Relaxed structures: RuV2NbO8

A uniaxial stress strained RuV2NbO8 along [001]. Positive strain is tensile. Indices refer to the conventional cell of the ordered crystal (Cm). The atoms and the rest of the lattice relaxed, so that the only stress is the imposed one.

RuV2NbO8 (Cm), +0.75% uniaxial strain along [001], spin-polarized, relaxed in PBEsol (VASP):
{"group": "Cm", "cell": {"a": 12.1, "b": 3.862, "c": 6.452, "beta": 107.24}, "sites": [["Nb", "2a", 0.2965, 0.5, 0.2116], ["O", "2a", 0.0492, 0, 0.8349], ["O", "2a", 0.1256, 0.5, 0.181], ["O", "2a", 0.1456, 0, 0.494], ["O", "2a", 0.242, 0.5, 0.8466], ["O", "2a", 0.2601, 0, 0.1498], ["O", "2a", 0.3544, 0.5, 0.5017], ["O", "2a", 0.3714, 0, 0.806], ["O", "2a", 0.443, 0.5, 0.1424], ["Ru", "2a", 0.2032, 0, 0.7997], ["V", "2a", 0.1041, 0, 0.2234], ["V", "2a", 0.4048, 0.5, 0.8089]]}

RuV2NbO8 (Cm), +1.5% uniaxial strain along [001], spin-polarized, relaxed in PBEsol (VASP):
{"group": "Cm", "cell": {"a": 12.09, "b": 3.855, "c": 6.5, "beta": 107.47}, "sites": [["Nb", "2a", 0.2974, 0.5, 0.2125], ["O", "2a", 0.0486, 0, 0.8334], ["O", "2a", 0.1261, 0.5, 0.1819], ["O", "2a", 0.1455, 0, 0.4947], ["O", "2a", 0.2418, 0.5, 0.8481], ["O", "2a", 0.2598, 0, 0.1484], ["O", "2a", 0.3547, 0.5, 0.5011], ["O", "2a", 0.371, 0, 0.8054], ["O", "2a", 0.4433, 0.5, 0.1414], ["Ru", "2a", 0.2026, 0, 0.7994], ["V", "2a", 0.1047, 0, 0.2257], ["V", "2a", 0.4044, 0.5, 0.8081]]}

RuV2NbO8 (Cm), +2.25% uniaxial strain along [001], spin-polarized, relaxed in PBEsol (VASP):
{"group": "Cm", "cell": {"a": 12.08, "b": 3.847, "c": 6.548, "beta": 107.7}, "sites": [["Nb", "2a", 0.2983, 0.5, 0.2132], ["O", "2a", 0.048, 0, 0.8317], ["O", "2a", 0.1266, 0.5, 0.1829], ["O", "2a", 0.1454, 0, 0.4955], ["O", "2a", 0.2415, 0.5, 0.8495], ["O", "2a", 0.2594, 0, 0.1472], ["O", "2a", 0.355, 0.5, 0.5003], ["O", "2a", 0.3707, 0, 0.8047], ["O", "2a", 0.4436, 0.5, 0.1404], ["Ru", "2a", 0.2021, 0, 0.7992], ["V", "2a", 0.1053, 0, 0.2281], ["V", "2a", 0.404, 0.5, 0.8072]]}

RuV2NbO8 (Cm), +2.25% uniaxial strain along [001], other dimensions held, spin-polarized, relaxed in PBEsol (VASP):
{"group": "Cm", "cell": {"a": 12.133, "b": 3.87, "c": 6.549, "beta": 107.35}, "sites": [["Nb", "2a", 0.2979, 0.5, 0.2122], ["O", "2a", 0.0478, 0, 0.8308], ["O", "2a", 0.1276, 0.5, 0.1847], ["O", "2a", 0.1456, 0, 0.4959], ["O", "2a", 0.242, 0.5, 0.8498], ["O", "2a", 0.259, 0, 0.1479], ["O", "2a", 0.3546, 0.5, 0.499], ["O", "2a", 0.3703, 0, 0.8044], ["O", "2a", 0.4435, 0.5, 0.14], ["Ru", "2a", 0.2025, 0, 0.7999], ["V", "2a", 0.1049, 0, 0.2289], ["V", "2a", 0.4043, 0.5, 0.8064]]}
